Relaxed structures: PdTe2

One point defect at a time was put into PdTe2: Te vacancy; Pd-on-Te antisite; Pd vacancy. The perfect cell has 24 atoms. Its lattice was held, and the atoms relaxed.

A neutral Te vacancy in PdTe2 (Pa-3), 24-atom cell, relaxed in PBEsol (GPAW):
{"group": "R3", "cell": {"a": 9.283, "c": 22.737}, "sites": [["Pd", "3a", 0, 0, 0], ["Pd", "3a", 0, 0, 0.5005], ["Pd", "9b", 0.0091, 0.5041, 0.4997], ["Pd", "9b", 0.1659, 0.8325, 0.3351], ["Te", "3a", 0, 0, 0.3062], ["Te", "3a", 0, 0, 0.685], ["Te", "3a", 0, 0, 0.8128], ["Te", "9b", 0.0052, 0.2532, 0.4397], ["Te", "9b", 0.0069, 0.2557, 0.9374], ["Te", "9b", 0.0865, 0.6844, 0.2272], ["Te", "9b", 0.0886, 0.6729, 0.7312]]}

A neutral Pd-on-Te antisite in PdTe2 (Pa-3), 24-atom cell, relaxed in PBEsol (GPAW):
{"group": "R3", "cell": {"a": 9.283, "c": 22.737}, "sites": [["Pd", "3a", 0, 0, 0.0003], ["Pd", "3a", 0, 0, 0.1857], ["Pd", "3a", 0, 0, 0.5016], ["Pd", "9b", 0.0025, 0.5024, 0.0017], ["Pd", "9b", 0.0087, 0.5008, 0.5002], ["Te", "3a", 0, 0, 0.2996], ["Te", "3a", 0, 0, 0.6842], ["Te", "3a", 0, 0, 0.8114], ["Te", "9b", 0.0023, 0.2522, 0.9383], ["Te", "9b", 0.0064, 0.2521, 0.4395], ["Te", "9b", 0.0848, 0.6875, 0.2273], ["Te", "9b", 0.0894, 0.6713, 0.732]]}

A neutral Pd vacancy in PdTe2 (Pa-3), 24-atom cell, relaxed in PBEsol (GPAW):
{"group": "R-3", "cell": {"a": 9.283, "c": 22.737}, "sites": [["Pd", "3b", 0, 0, 0.5], ["Pd", "9d", 0, 0.5, 0.5], ["Pd", "9e", 0, 0.5, 0], ["Te", "6c", 0, 0, 0.1814], ["Te", "6c", 0, 0, 0.3149], ["Te", "18f", 0.0023, 0.7519, 0.4379], ["Te", "18f", 0.0089, 0.758, 0.9408]]}
